TaNbW2S4Se4 (P-6m2)

TaNbW2S4Se4 was built from NbWS2Se2 (P-6m2; itself made from WS2 by substitution) by replacing 50% of the Nb by Ta in an ordered pattern. Its cell repeats the parent's along one axis only, so it is a superlattice, whose gap and energy can be far from those of a well-mixed alloy.

The geometry is from PBE+D3(BJ) (420 eV cutoff) under symmetry constraints.

Computing times, on virtual CPUs of a shared Intel Xeon (Granite Rapids) server
Method | k-points | One run
PBE+D3(BJ) | 11×11×1 | 75 s on 1 CPU
r2SCAN+SOC | 11×11×1 | 8.5 min on 2 CPUs
One run is the wall time to compute the 12-atom cell from scratch, at fixed geometry with those k-points, plus any analysis of its bands, orbitals and charges, which differs between methods.

The density of states is a broadened average over interpolated bands, and can be 20% or more from the value at the Fermi level itself. The formation energy's elemental references include the S8 molecule.

{"space_group": "P-6m2 (No. 187)", "abc_angstrom": [3.29, 3.29, 24.644], "angles": [90, 90, 120], "sites": [["S", "2g", 0, 0, 0.4363], ["S", "2g", 0, 0, 0.0637], ["Se", "2i", 0.6667, 0.3333, 0.1826], ["Se", "2i", 0.6667, 0.3333, 0.3189], ["Ta", "1e", 0.6667, 0.3333, 0], ["Nb", "1f", 0.6667, 0.3333, 0.5], ["W", "2g", 0, 0, 0.2508]]}

Property | PBE+D3(BJ)
Formation energy (eV/atom) | −0.877
Volume per atom (Å³) | 19.25
Bulk modulus (GPa) | 58
Density of states within 0.4 eV of E_F (states/eV per atom) | 0.40
Shear modulus (GPa) | 38

It has no band gap in PBE+D3(BJ), and the states at the Fermi level are mainly Nb d and Ta d. The tight-binding model GFN1-xTB disagrees on the volume per atom, giving 17.41 Å³.

At 0 K, PBE+D3(BJ) finds no imaginary vibration at the zone centre.